Relaxed structures: LaCuGe

Biaxial strain was applied to LaCuGe in the (0001) plane. Positive strain is tensile. Indices refer to the conventional cell of the ordered crystal (P-6m2). The atoms and the rest of the lattice relaxed, so that the only stress is the imposed one.

LaCuGe (P-6m2), relaxed in r2SCAN (our DFT code):
{"group": "P-6m2", "cell": {"a": 4.239, "c": 4.25}, "sites": [["Cu", "1b", 0, 0, 0.5], ["Ge", "1d", "1/3", "2/3", 0.5], ["La", "1e", "2/3", "1/3", 0]]}

LaCuGe (P-6m2), relaxed in PBEsol+SOC (our DFT code):
{"group": "P-6m2", "cell": {"a": 4.2, "c": 4.172}, "sites": [["Cu", "1b", 0, 0, 0.5], ["Ge", "1d", "1/3", "2/3", 0.5], ["La", "1e", "2/3", "1/3", 0]]}

LaCuGe (P-6m2), relaxed in vdW-DF3-opt1 (Quantum ESPRESSO):
{"group": "P-6m2", "cell": {"a": 4.206, "c": 4.177}, "sites": [["Cu", "1b", 0, 0, 0.5], ["Ge", "1d", "1/3", "2/3", 0.5], ["La", "1e", "2/3", "1/3", 0]]}

LaCuGe (P-6m2), relaxed in SCAN (VASP):
{"group": "P-6m2", "cell": {"a": 4.204, "c": 4.234}, "sites": [["Cu", "1b", 0, 0, 0.5], ["Ge", "1d", "1/3", "2/3", 0.5], ["La", "1e", "2/3", "1/3", 0]]}

LaCuGe (P-6m2), relaxed in HSE06 (our DFT code):
{"group": "P-6m2", "cell": {"a": 4.271, "c": 4.216}, "sites": [["Cu", "1b", 0, 0, 0.5], ["Ge", "1d", "1/3", "2/3", 0.5], ["La", "1e", "2/3", "1/3", 0]]}

LaCuGe (P-6m2), relaxed in WC (SIESTA):
{"group": "P-6m2", "cell": {"a": 4.212, "c": 4.162}, "sites": [["Cu", "1b", 0, 0, 0.5], ["Ge", "1d", "1/3", "2/3", 0.5], ["La", "1e", "2/3", "1/3", 0]]}

LaCuGe (P-6m2), -0.75% biaxial strain in the (0001) plane, relaxed in r2SCAN (our DFT code):
{"group": "P-6m2", "cell": {"a": 4.207, "c": 4.269}, "sites": [["Cu", "1b", 0, 0, 0.5], ["Ge", "1d", "1/3", "2/3", 0.5], ["La", "1e", "2/3", "1/3", 0]]}

LaCuGe (P-6m2), -0.75% biaxial strain in the (0001) plane, relaxed in PBEsol (VASP):
{"group": "P-6m2", "cell": {"a": 4.171, "c": 4.198}, "sites": [["Cu", "1b", 0, 0, 0.5], ["Ge", "1d", "1/3", "2/3", 0.5], ["La", "1e", "2/3", "1/3", 0]]}

LaCuGe (P-6m2), -0.75% biaxial strain in the (0001) plane, relaxed in vdW-DF3-opt1 (Quantum ESPRESSO):
{"group": "P-6m2", "cell": {"a": 4.174, "c": 4.203}, "sites": [["Cu", "1b", 0, 0, 0.5], ["Ge", "1d", "1/3", "2/3", 0.5], ["La", "1e", "2/3", "1/3", 0]]}

LaCuGe (P-6m2), -0.75% biaxial strain in the (0001) plane, relaxed in SCAN (VASP):
{"group": "P-6m2", "cell": {"a": 4.173, "c": 4.258}, "sites": [["Cu", "1b", 0, 0, 0.5], ["Ge", "1d", "1/3", "2/3", 0.5], ["La", "1e", "2/3", "1/3", 0]]}

LaCuGe (P-6m2), -0.75% biaxial strain in the (0001) plane, relaxed in HSE06 (our DFT code):
{"group": "P-6m2", "cell": {"a": 4.239, "c": 4.236}, "sites": [["Cu", "1b", 0, 0, 0.5], ["Ge", "1d", "1/3", "2/3", 0.5], ["La", "1e", "2/3", "1/3", 0]]}

LaCuGe (P-6m2), -0.75% biaxial strain in the (0001) plane, relaxed in WC (SIESTA):
{"group": "P-6m2", "cell": {"a": 4.18, "c": 4.191}, "sites": [["Cu", "1b", 0, 0, 0.5], ["Ge", "1d", "1/3", "2/3", 0.5], ["La", "1e", "2/3", "1/3", 0]]}

LaCuGe (P-6m2), +0.75% biaxial strain in the (0001) plane, relaxed in r2SCAN (our DFT code):
{"group": "P-6m2", "cell": {"a": 4.271, "c": 4.232}, "sites": [["Cu", "1b", 0, 0, 0.5], ["Ge", "1d", "1/3", "2/3", 0.5], ["La", "1e", "2/3", "1/3", 0]]}

LaCuGe (P-6m2), +0.75% biaxial strain in the (0001) plane, relaxed in PBEsol (VASP):
{"group": "P-6m2", "cell": {"a": 4.234, "c": 4.146}, "sites": [["Cu", "1b", 0, 0, 0.5], ["Ge", "1d", "1/3", "2/3", 0.5], ["La", "1e", "2/3", "1/3", 0]]}

LaCuGe (P-6m2), +0.75% biaxial strain in the (0001) plane, relaxed in vdW-DF3-opt1 (Quantum ESPRESSO):
{"group": "P-6m2", "cell": {"a": 4.237, "c": 4.151}, "sites": [["Cu", "1b", 0, 0, 0.5], ["Ge", "1d", "1/3", "2/3", 0.5], ["La", "1e", "2/3", "1/3", 0]]}

LaCuGe (P-6m2), +0.75% biaxial strain in the (0001) plane, relaxed in SCAN (VASP):
{"group": "P-6m2", "cell": {"a": 4.236, "c": 4.216}, "sites": [["Cu", "1b", 0, 0, 0.5], ["Ge", "1d", "1/3", "2/3", 0.5], ["La", "1e", "2/3", "1/3", 0]]}

LaCuGe (P-6m2), +0.75% biaxial strain in the (0001) plane, relaxed in HSE06 (our DFT code):
{"group": "P-6m2", "cell": {"a": 4.303, "c": 4.197}, "sites": [["Cu", "1b", 0, 0, 0.5], ["Ge", "1d", "1/3", "2/3", 0.5], ["La", "1e", "2/3", "1/3", 0]]}

LaCuGe (P-6m2), +0.75% biaxial strain in the (0001) plane, relaxed in WC (SIESTA):
{"group": "P-6m2", "cell": {"a": 4.244, "c": 4.136}, "sites": [["Cu", "1b", 0, 0, 0.5], ["Ge", "1d", "1/3", "2/3", 0.5], ["La", "1e", "2/3", "1/3", 0]]}

LaCuGe (P-6m2), +1.5% biaxial strain in the (0001) plane, relaxed in r2SCAN (our DFT code):
{"group": "P-6m2", "cell": {"a": 4.303, "c": 4.213}, "sites": [["Cu", "1b", 0, 0, 0.5], ["Ge", "1d", "1/3", "2/3", 0.5], ["La", "1e", "2/3", "1/3", 0]]}

LaCuGe (P-6m2), +1.5% biaxial strain in the (0001) plane, relaxed in PBEsol (VASP):
{"group": "P-6m2", "cell": {"a": 4.266, "c": 4.118}, "sites": [["Cu", "1b", 0, 0, 0.5], ["Ge", "1d", "1/3", "2/3", 0.5], ["La", "1e", "2/3", "1/3", 0]]}

LaCuGe (P-6m2), +1.5% biaxial strain in the (0001) plane, relaxed in PBEsol+SOC (our DFT code):
{"group": "P-6m2", "cell": {"a": 4.263, "c": 4.123}, "sites": [["Cu", "1b", 0, 0, 0.5], ["Ge", "1d", "1/3", "2/3", 0.5], ["La", "1e", "2/3", "1/3", 0]]}

LaCuGe (P-6m2), +1.5% biaxial strain in the (0001) plane, relaxed in vdW-DF3-opt1 (Quantum ESPRESSO):
{"group": "P-6m2", "cell": {"a": 4.269, "c": 4.126}, "sites": [["Cu", "1b", 0, 0, 0.5], ["Ge", "1d", "1/3", "2/3", 0.5], ["La", "1e", "2/3", "1/3", 0]]}

LaCuGe (P-6m2), +1.5% biaxial strain in the (0001) plane, relaxed in SCAN (VASP):
{"group": "P-6m2", "cell": {"a": 4.267, "c": 4.207}, "sites": [["Cu", "1b", 0, 0, 0.5], ["Ge", "1d", "1/3", "2/3", 0.5], ["La", "1e", "2/3", "1/3", 0]]}

LaCuGe (P-6m2), +1.5% biaxial strain in the (0001) plane, relaxed in HSE06 (our DFT code):
{"group": "P-6m2", "cell": {"a": 4.335, "c": 4.175}, "sites": [["Cu", "1b", 0, 0, 0.5], ["Ge", "1d", "1/3", "2/3", 0.5], ["La", "1e", "2/3", "1/3", 0]]}

LaCuGe (P-6m2), +1.5% biaxial strain in the (0001) plane, relaxed in WC (SIESTA):
{"group": "P-6m2", "cell": {"a": 4.275, "c": 4.11}, "sites": [["Cu", "1b", 0, 0, 0.5], ["Ge", "1d", "1/3", "2/3", 0.5], ["La", "1e", "2/3", "1/3", 0]]}

LaCuGe (P-6m2), +1.5% biaxial strain in the (0001) plane, other dimensions held, relaxed in r2SCAN (our DFT code):
{"group": "P-6m2", "cell": {"a": 4.303, "c": 4.25}, "sites": [["Cu", "1b", 0, 0, 0.5], ["Ge", "1d", "1/3", "2/3", 0.5], ["La", "1e", "2/3", "1/3", 0]]}

LaCuGe (P-6m2), +1.5% biaxial strain in the (0001) plane, other dimensions held, relaxed in PBEsol (VASP):
{"group": "P-6m2", "cell": {"a": 4.266, "c": 4.171}, "sites": [["Cu", "1b", 0, 0, 0.5], ["Ge", "1d", "1/3", "2/3", 0.5], ["La", "1e", "2/3", "1/3", 0]]}

LaCuGe (P-6m2), +1.5% biaxial strain in the (0001) plane, other dimensions held, relaxed in vdW-DF3-opt1 (Quantum ESPRESSO):
{"group": "P-6m2", "cell": {"a": 4.269, "c": 4.177}, "sites": [["Cu", "1b", 0, 0, 0.5], ["Ge", "1d", "1/3", "2/3", 0.5], ["La", "1e", "2/3", "1/3", 0]]}

LaCuGe (P-6m2), +1.5% biaxial strain in the (0001) plane, other dimensions held, relaxed in SCAN (VASP):
{"group": "P-6m2", "cell": {"a": 4.267, "c": 4.236}, "sites": [["Cu", "1b", 0, 0, 0.5], ["Ge", "1d", "1/3", "2/3", 0.5], ["La", "1e", "2/3", "1/3", 0]]}

LaCuGe (P-6m2), +1.5% biaxial strain in the (0001) plane, other dimensions held, relaxed in HSE06 (our DFT code):
{"group": "P-6m2", "cell": {"a": 4.335, "c": 4.216}, "sites": [["Cu", "1b", 0, 0, 0.5], ["Ge", "1d", "1/3", "2/3", 0.5], ["La", "1e", "2/3", "1/3", 0]]}

LaCuGe (P-6m2), +1.5% biaxial strain in the (0001) plane, other dimensions held, relaxed in WC (SIESTA):
{"group": "P-6m2", "cell": {"a": 4.275, "c": 4.162}, "sites": [["Cu", "1b", 0, 0, 0.5], ["Ge", "1d", "1/3", "2/3", 0.5], ["La", "1e", "2/3", "1/3", 0]]}
